Relaxed structures: ZrSiC2

One point defect at a time was put into ZrSiC2: Zr vacancy (site 1 of 3); Zr vacancy (site 2 of 3); Si-on-Zr antisite (site 3 of 3). The perfect cell has 36 atoms. Its lattice was held, and the atoms relaxed.

A neutral Zr vacancy (site 1 of 3) in ZrSiC2 (P3m1), 36-atom cell, spin-polarized, relaxed in PBEsol (VASP):
{"group": "P31m", "cell": {"a": 5.724, "c": 16.716}, "sites": [["C", "1a", 0, 0, 0.3091], ["C", "1a", 0, 0, 0.9654], ["C", "2b", "1/3", "2/3", 0.2946], ["C", "2b", "1/3", "2/3", 0.9784], ["C", "3c", 0, 0.3374, 0.4442], ["C", "3c", 0, 0.3416, 0.7827], ["C", "3c", 0, 0.6674, 0.6347], ["C", "3c", 0, 0.7116, 0.1175], ["Si", "3c", 0, 0.335, 0.6678], ["Si", "3c", 0, 0.338, 0.3292], ["Si", "3c", 0, 0.6783, 0.0065], ["Zr", "1a", 0, 0, 0.8322], ["Zr", "2b", "1/3", "2/3", 0.1585], ["Zr", "2b", "1/3", "2/3", 0.8409], ["Zr", "3c", 0, 0.6684, 0.4991]]}

A neutral Zr vacancy (site 2 of 3) in ZrSiC2 (P3m1), 36-atom cell, spin-polarized, relaxed in PBEsol (VASP):
{"group": "P31m", "cell": {"a": 5.724, "c": 16.716}, "sites": [["C", "1a", 0, 0, 0.2997], ["C", "1a", 0, 0, 0.9824], ["C", "2b", "1/3", "2/3", 0.2993], ["C", "2b", "1/3", "2/3", 0.9724], ["C", "3c", 0, 0.3335, 0.446], ["C", "3c", 0, 0.3358, 0.7794], ["C", "3c", 0, 0.666, 0.6338], ["C", "3c", 0, 0.667, 0.1141], ["Si", "3c", 0, 0.3299, 0.6674], ["Si", "3c", 0, 0.3334, 0.3328], ["Si", "3c", 0, 0.6646, 0.0028], ["Zr", "1a", 0, 0, 0.1658], ["Zr", "2b", "1/3", "2/3", 0.1655], ["Zr", "2b", "1/3", "2/3", 0.8358], ["Zr", "3c", 0, 0.6658, 0.5008]]}

A neutral Si-on-Zr antisite (site 3 of 3) in ZrSiC2 (P3m1), 36-atom cell, relaxed in PBEsol (VASP):
{"group": "P31m", "cell": {"a": 5.724, "c": 16.716}, "sites": [["C", "1a", 0, 0, 0.1156], ["C", "1a", 0, 0, 0.6196], ["C", "2b", "1/3", "2/3", 0.1149], ["C", "2b", "1/3", "2/3", 0.6324], ["C", "3c", 0, 0.3329, 0.9694], ["C", "3c", 0, 0.3367, 0.3044], ["C", "3c", 0, 0.6701, 0.7771], ["C", "3c", 0, 0.6947, 0.4538], ["Si", "1a", 0, 0, 0.0033], ["Si", "1a", 0, 0, 0.4973], ["Si", "2b", "1/3", "2/3", 0.003], ["Si", "3c", 0, 0.6676, 0.6627], ["Si", "3c", 0, 0.6698, 0.3391], ["Zr", "2b", "1/3", "2/3", 0.5007], ["Zr", "3c", 0, 0.3341, 0.1683], ["Zr", "3c", 0, 0.3349, 0.833]]}
